Relaxed structures: Hf4Pt16AlNi11

A second Al atom was put on Ni sites at different distances from the first, in Al-doped HfPt4Ni3. All runs used one cell of 32 atoms, in which the atoms and the lattice relaxed.

Hf4Pt16AlNi11 (Cm), spin-polarized, relaxed in r2SCAN:
{"group": "Cm", "cell": {"a": 11.07, "b": 11.073, "c": 7.925, "beta": 110.43}, "sites": [["Al", "2a", 0.1269, 0.5, 0.5088], ["Hf", "2a", 0.0005, 0.5, 0.0013], ["Hf", "2a", 0.4988, 0.5, 0.9988], ["Hf", "4b", 0.2503, 0.2504, 0.9994], ["Ni", "2a", 0.1276, 0, 0.5064], ["Ni", "2a", 0.2499, 0.5, 0.9984], ["Ni", "2a", 0.2507, 0, 0.0003], ["Ni", "2a", 0.3699, 0, 0.4941], ["Ni", "2a", 0.3781, 0.5, 0.4929], ["Ni", "4b", 0.0002, 0.2504, 0.002], ["Ni", "4b", 0.1223, 0.246, 0.4936], ["Ni", "4b", 0.3751, 0.2494, 0.5049], ["Pt", "4b", 0.0589, 0.3742, 0.7399], ["Pt", "4b", 0.0606, 0.125, 0.742], ["Pt", "4b", 0.189, 0.125, 0.2565], ["Pt", "4b", 0.1908, 0.3753, 0.2617], ["Pt", "4b", 0.3098, 0.3737, 0.7346], ["Pt", "4b", 0.3101, 0.125, 0.739], ["Pt", "4b", 0.4404, 0.3753, 0.261], ["Pt", "4b", 0.4412, 0.1255, 0.265]]}

Hf4Pt16AlNi11 (Cm), spin-polarized, relaxed in PBEsol:
{"group": "Cm", "cell": {"a": 10.961, "b": 10.963, "c": 7.897, "beta": 110.31}, "sites": [["Al", "2a", 0.1263, 0.5, 0.5069], ["Hf", "2a", 0.0007, 0.5, 0.0015], ["Hf", "2a", 0.4995, 0.5, 0.9996], ["Hf", "4b", 0.2498, 0.2504, 0.999], ["Ni", "2a", 0.1266, 0, 0.5043], ["Ni", "2a", 0.2494, 0.5, 0.9979], ["Ni", "2a", 0.2499, 0, 0.9995], ["Ni", "2a", 0.37, 0, 0.4956], ["Ni", "2a", 0.3777, 0.5, 0.4955], ["Ni", "4b", 0.0005, 0.2501, 0.002], ["Ni", "4b", 0.1239, 0.2461, 0.4955], ["Ni", "4b", 0.3759, 0.2494, 0.5038], ["Pt", "4b", 0.0581, 0.3737, 0.7385], ["Pt", "4b", 0.0599, 0.1248, 0.7388], ["Pt", "4b", 0.1898, 0.125, 0.2592], ["Pt", "4b", 0.1913, 0.3747, 0.2632], ["Pt", "4b", 0.3099, 0.1247, 0.7402], ["Pt", "4b", 0.3107, 0.3736, 0.737], ["Pt", "4b", 0.4398, 0.3752, 0.2597], ["Pt", "4b", 0.4403, 0.1254, 0.2628]]}

Hf2Pt8AlNi5 (C2/m), close pair, spin-polarized, relaxed in r2SCAN:
{"group": "C2/m", "cell": {"a": 11.104, "b": 11.101, "c": 7.909, "beta": 110.54}, "sites": [["Al", "4i", 0.1345, 0.5, 0.5094], ["Hf", "2a", 0, 0, 0], ["Hf", "2b", 0, 0.5, 0], ["Hf", "4e", 0.25, 0.25, 0], ["Ni", "4g", 0, 0.2508, 0], ["Ni", "4i", 0.1227, 0, 0.5064], ["Ni", "4i", 0.2486, 0.5, 0.9985], ["Ni", "8j", 0.1256, 0.2475, 0.4952], ["Pt", "8j", 0.0568, 0.3741, 0.7326], ["Pt", "8j", 0.0601, 0.1252, 0.7403], ["Pt", "8j", 0.1883, 0.126, 0.2601], ["Pt", "8j", 0.1913, 0.3751, 0.2614]]}

Hf2Pt8AlNi5 (C2/m), close pair, spin-polarized, relaxed in PBEsol:
{"group": "C2/m", "cell": {"a": 11.002, "b": 11.005, "c": 7.885, "beta": 110.45}, "sites": [["Al", "4i", 0.135, 0.5, 0.0077], ["Hf", "2c", 0, 0, 0.5], ["Hf", "2d", 0, 0.5, 0.5], ["Hf", "4f", 0.25, 0.25, 0.5], ["Ni", "4h", 0, 0.2506, 0.5], ["Ni", "4i", 0.1228, 0, 0.0037], ["Ni", "4i", 0.2495, 0.5, 0.4986], ["Ni", "8j", 0.1249, 0.2467, 0.9965], ["Pt", "8j", 0.0576, 0.374, 0.234], ["Pt", "8j", 0.0602, 0.1251, 0.2394], ["Pt", "8j", 0.1883, 0.1266, 0.7601], ["Pt", "8j", 0.191, 0.3749, 0.7613]]}

Hf2Pt8AlNi5 (Cm), middle pair, spin-polarized, relaxed in r2SCAN:
{"group": "Cm", "cell": {"a": 11.151, "b": 11.162, "c": 7.89, "beta": 110.73}, "sites": [["Al", "2a", 0.2518, 0, 0.0032], ["Al", "2a", 0.3698, 0, 0.4877], ["Hf", "2a", 0.0122, 0.5, 0.9994], ["Hf", "2a", 0.4894, 0.5, 0.9997], ["Hf", "4b", 0.2493, 0.2616, 0.0006], ["Ni", "2a", 0.1259, 0.5, 0.5031], ["Ni", "2a", 0.126, 0, 0.5106], ["Ni", "2a", 0.25, 0.5, 0.0003], ["Ni", "2a", 0.3752, 0.5, 0.4956], ["Ni", "4b", 0.0001, 0.2498, 0.9982], ["Ni", "4b", 0.1244, 0.247, 0.4958], ["Ni", "4b", 0.3774, 0.2519, 0.5056], ["Pt", "4b", 0.0567, 0.3743, 0.7296], ["Pt", "4b", 0.0622, 0.1249, 0.7458], ["Pt", "4b", 0.1882, 0.1266, 0.2583], ["Pt", "4b", 0.1906, 0.3743, 0.267], ["Pt", "4b", 0.3093, 0.3745, 0.7368], ["Pt", "4b", 0.3119, 0.1246, 0.7476], ["Pt", "4b", 0.439, 0.1259, 0.2524], ["Pt", "4b", 0.4406, 0.375, 0.2624]]}

Hf2Pt8AlNi5 (Cm), middle pair, spin-polarized, relaxed in PBEsol:
{"group": "Cm", "cell": {"a": 11.049, "b": 11.05, "c": 7.853, "beta": 110.62}, "sites": [["Al", "2a", 0.1299, 0.5, 0.5092], ["Al", "2a", 0.2496, 0.5, 0.9982], ["Hf", "2a", 0.0122, 0, 0.0019], ["Hf", "2a", 0.4886, 0, 0.0002], ["Hf", "4b", 0.2497, 0.2383, 0.9989], ["Ni", "2a", 0.1231, 0, 0.5021], ["Ni", "2a", 0.2499, 0, 0.9987], ["Ni", "2a", 0.3731, 0.5, 0.4915], ["Ni", "2a", 0.3745, 0, 0.4981], ["Ni", "4b", 0.0003, 0.25, 0.0011], ["Ni", "4b", 0.1237, 0.2498, 0.4963], ["Ni", "4b", 0.3759, 0.2527, 0.5036], ["Pt", "4b", 0.0581, 0.1248, 0.7344], ["Pt", "4b", 0.06, 0.3734, 0.7453], ["Pt", "4b", 0.189, 0.3745, 0.254], ["Pt", "4b", 0.1916, 0.1256, 0.2666], ["Pt", "4b", 0.3084, 0.1254, 0.7332], ["Pt", "4b", 0.3129, 0.374, 0.746], ["Pt", "4b", 0.438, 0.375, 0.2538], ["Pt", "4b", 0.442, 0.1255, 0.2669]]}

Hf2Pt8AlNi5 (P1), far pair, spin-polarized, relaxed in r2SCAN:
32
Lattice="-7.8879 0 0.0011 0 7.8903 0.001 1.9731 1.9716 -7.3803" pbc="T T T"
Ni -3.93 3.946 -7.378
Hf -5.818 6.019 -7.376
Hf -2.063 6.007 -7.37
Ni -3.938 7.887 -7.373
Al 0.01 3.951 -7.348
Pt -3.944 1.972 -5.454
Pt 0.001 1.973 -5.512
Pt -5.915 3.945 -5.532
Pt -1.968 3.942 -5.482
Pt -0.001 5.923 -5.509
Pt -3.945 5.909 -5.375
Pt -5.921 7.896 -5.415
Pt -1.962 7.892 -5.407
Ni -0.005 3.877 -3.757
Ni -3.948 3.884 -3.723
Ni -5.946 5.885 -3.674
Ni -3.962 7.934 -3.715
Ni -0.006 7.965 -3.736
Ni -5.924 1.993 -3.641
Ni -1.966 1.993 -3.629
Al -1.958 5.9 -3.633
Pt -5.914 3.938 -1.954
Pt -3.952 5.91 -1.97
Pt 0.016 5.914 -2.012
Pt -5.922 7.891 -1.956
Pt -3.931 1.979 -1.876
Pt -1.967 3.929 -1.86
Pt -1.971 7.906 -1.894
Pt 0.001 1.977 -1.832
Ni -1.969 5.924 -0.012
Hf -7.803 7.79 -0.008
Hf -4.029 7.801 -0.015

Hf2Pt8AlNi5 (P1), far pair, spin-polarized, relaxed in PBEsol:
32
Lattice="-7.8123 -0.0024 0.0015 0.0024 7.8222 0.003 1.9552 1.9533 -7.342" pbc="T T T"
Al 0.003 3.908 -7.305
Hf -5.762 5.956 -7.333
Hf -2.041 5.956 -7.328
Ni -3.901 7.816 -7.329
Pt -0.001 1.954 -5.501
Pt -5.855 3.904 -5.481
Pt -1.956 3.896 -5.472
Pt 0.009 5.872 -5.458
Pt -3.901 1.959 -5.406
Pt -3.903 5.859 -5.355
Pt -5.861 7.825 -5.384
Pt -1.944 7.832 -5.379
Ni -3.911 3.852 -3.694
Ni 0.008 3.856 -3.732
Ni -5.88 5.835 -3.657
Ni -3.906 7.881 -3.683
Ni 0.002 7.884 -3.699
Ni -5.877 1.977 -3.634
Ni -1.932 1.978 -3.612
Al -1.929 5.837 -3.629
Pt -3.918 5.857 -1.976
Pt 0.015 5.86 -1.969
Pt -5.862 7.826 -1.968
Pt -3.899 1.957 -1.854
Pt -0.004 1.958 -1.851
Pt -5.861 3.898 -1.94
Pt -1.949 3.886 -1.852
Pt -1.947 7.84 -1.876
Ni -5.858 1.954 -0.005
Ni -1.951 5.865 -0.01
Hf -7.718 7.726 -0.001
Hf -3.996 7.725 -0.023

HfPt4Ni3 (started in C2/m), spin-polarized, relaxed in PBEsol:
{"group": "Fmmm", "cell": {"a": 5.46, "b": 5.461, "c": 14.848}, "sites": [["Hf", "4a", 0, 0, 0], ["Ni", "4b", 0, 0, 0.5], ["Ni", "8i", 0, 0, 0.2525], ["Pt", "16j", 0.25, 0.25, 0.1303]]}
